Relaxed structures: PdSnSe3

In PdSnSe3, a fraction x of the Se atoms was replaced by S. Every composition used one cell of 10 atoms with 6 of these sites, and the atoms and the lattice relaxed.

PdSnSe3 (C2/m), relaxed in optB88-vdW (CP2K):
{"group": "C2/m", "cell": {"a": 15.597, "b": 3.836, "c": 9.67, "beta": 106.8}, "sites": [["Pd", "4i", 0.1229, 0, 0.471], ["Se", "4i", 0.087, 0.5, 0.2955], ["Se", "4i", 0.1334, 0, 0.9997], ["Se", "4i", 0.189, 0.5, 0.6384], ["Sn", "4i", 0.0883, 0.5, 0.8149]]}

Pd2Sn2Se5S (Cm), relaxed in rVV10 (our DFT code):
{"group": "Cm", "cell": {"a": 15.465, "b": 3.804, "c": 9.55, "beta": 107.33}, "sites": [["Pd", "2a", 0.1218, 0, 0.4688], ["Pd", "2a", 0.3774, 0.5, 0.5295], ["S", "2a", 0.3672, 0.5, 0.0032], ["Se", "2a", 0.0851, 0.5, 0.2897], ["Se", "2a", 0.1361, 0, 0.0088], ["Se", "2a", 0.1905, 0.5, 0.6396], ["Se", "2a", 0.3104, 0, 0.3578], ["Se", "2a", 0.4129, 0, 0.7093], ["Sn", "2a", 0.0904, 0.5, 0.8187], ["Sn", "2a", 0.408, 0, 0.1746]]}

PdSnSeS2 (C2/m), relaxed in rVV10 (our DFT code):
{"group": "C2/m", "cell": {"a": 15.047, "b": 3.712, "c": 9.497, "beta": 108.84}, "sites": [["Pd", "4i", 0.1241, 0, 0.4819], ["S", "4i", 0.1347, 0, 0.9971], ["S", "4i", 0.1784, 0.5, 0.649], ["Se", "4i", 0.0982, 0.5, 0.297], ["Sn", "4i", 0.0853, 0.5, 0.8211]]}

PdSnSeS2 (C2/m), relaxed in SCAN+rVV10 (VASP):
{"group": "C2/m", "cell": {"a": 14.954, "b": 3.64, "c": 9.489, "beta": 109.51}, "sites": [["Pd", "4i", 0.1236, 0, 0.4844], ["S", "4i", 0.1325, 0, 0.9901], ["S", "4i", 0.1761, 0.5, 0.6495], ["Se", "4i", 0.0982, 0.5, 0.3037], ["Sn", "4i", 0.0834, 0.5, 0.8163]]}

PdSnSeS2 (C2/m), relaxed in optB88-vdW (CP2K):
{"group": "C2/m", "cell": {"a": 15.081, "b": 3.709, "c": 9.572, "beta": 109.09}, "sites": [["Pd", "4i", 0.1245, 0, 0.4834], ["S", "4i", 0.1344, 0, 0.9935], ["S", "4i", 0.1791, 0.5, 0.6491], ["Se", "4i", 0.0979, 0.5, 0.2993], ["Sn", "4i", 0.0854, 0.5, 0.8186]]}

Pd2Sn2SeS5 (Cm), relaxed in rVV10 (our DFT code):
{"group": "Cm", "cell": {"a": 14.978, "b": 3.685, "c": 9.373, "beta": 108.13}, "sites": [["Pd", "2a", 0.1195, 0, 0.4728], ["Pd", "2a", 0.3753, 0.5, 0.5198], ["S", "2a", 0.0874, 0.5, 0.3004], ["S", "2a", 0.1399, 0, 0.9997], ["S", "2a", 0.1797, 0.5, 0.6398], ["S", "2a", 0.3168, 0, 0.3518], ["S", "2a", 0.3713, 0.5, 0.0037], ["Se", "2a", 0.406, 0, 0.7074], ["Sn", "2a", 0.0897, 0.5, 0.822], ["Sn", "2a", 0.4144, 0, 0.1827]]}

PdSnS3 (C2/m), relaxed in rVV10 (our DFT code):
{"group": "C2/m", "cell": {"a": 14.905, "b": 3.659, "c": 9.233, "beta": 107.86}, "sites": [["Pd", "4i", 0.1199, 0, 0.4712], ["S", "4i", 0.0846, 0.5, 0.2962], ["S", "4i", 0.134, 0, 0.0014], ["S", "4i", 0.1832, 0.5, 0.64], ["Sn", "4i", 0.0892, 0.5, 0.8198]]}
